Crystal record: Ca2PtGaO6 (R-3)

Ca2PtGaO6 was modelled from Mg2PtGaO6 (R3) by replacing Mg by Ca.

How was it computed?
We optimised the atoms and lattice with plane-wave r2SCAN in our DFT code, keeping the symmetry. For comparison we relaxed it with the hybrid HSE06 (our DFT code) and PBEsol (our DFT code).

Computing times, on virtual CPUs of a shared Intel Xeon server
Method | k-points | One run
r2SCAN (our DFT code) | 7×7×7 | 70 s on 1 CPU
PBEsol (our DFT code) | 7×7×7 | 35 s on 1 CPU
r2SCAN-L (VASP) | 7×7×7 | not given
r2SCAN+D3(BJ)-ATM (our DFT code) | 7×7×7 | 46 s on 1 CPU
HSE06 (our DFT code) | 7×7×7 | 61 s on 6 CPUs
One run is the wall time to compute the 10-atom cell from scratch, at fixed geometry with those k-points, plus any analysis of its bands, orbitals and charges, which differs between methods.

HSE06 tends to make a metal's bands too wide and its moments too large, so a GGA is often nearer to measurement. The density of states is a broadened average over interpolated bands, and can be 20% or more from the value at the Fermi level itself.

Where are the atoms?
The crystal is trigonal (R-3). Its primitive cell in POSCAR format:
Ca2PtGaO6
1.0
2.744 1.5843 4.3237
-2.744 1.5843 4.3237
0 -3.1685 4.3237
O Ca Ga Pt
6 2 1 1
Direct
0.4646 0.0466 0.6304
0.0466 0.6304 0.4646
0.6304 0.4646 0.0466
0.5459 0.9621 0.1279
0.9621 0.1279 0.5459
0.1279 0.5459 0.9621
0.0474 0.0474 0.0474
0.5451 0.5451 0.5451
0.7963 0.7963 0.7963
0.2963 0.2963 0.2963

What does the calculation predict?
Formation energy (eV/atom): r2SCAN gives −2.025, HSE06 gives −1.786, PBEsol gives −1.911
Volume per atom (Å³): r2SCAN gives 11.28, HSE06 gives 11.23, PBEsol gives 11.21
Bulk modulus (GPa): HSE06 gives 181, PBEsol gives 172
Density of states within 0.4 eV of E_F (states/eV per atom): r2SCAN gives 0.47, HSE06 gives 0.32, PBEsol gives 0.46
Shear modulus (GPa): HSE06 gives 42, PBEsol gives 41

It has no band gap in r2SCAN, and the states at the Fermi level are mainly O p and Pt d. It has none in HSE06 either.

What is known of its stability?
At 0 K, r2SCAN finds no imaginary vibration at the zone centre, though the machine-learned potential MACE-MPA-0 finds it unstable, with imaginary vibration at the zone centre (down to 67i cm⁻¹).